Relaxed structures: AuZn2Sn2

In AuZn2Sn2, every Sn atom was replaced by Ga or Ge. Each began in the structure of AuZn2Sn2, and the atoms and the lattice relaxed within its symmetry.

AuZn2Ga2 (Ccc2), held on the lattice of AuZn2Sn2, relaxed in PBE (GPAW) (doubtful: a control may not isolate what it is meant to, or may not be quite as described):
{"group": "Ccc2", "cell": {"a": 6.067, "b": 11.903, "c": 6.083}, "sites": [["Au", "4c", 0.25, 0.25, 0.5], ["Ga", "8d", 0.0001, 0.3887, 0.2499], ["Zn", "8d", 0.0001, 0.1092, 0.7501]]}
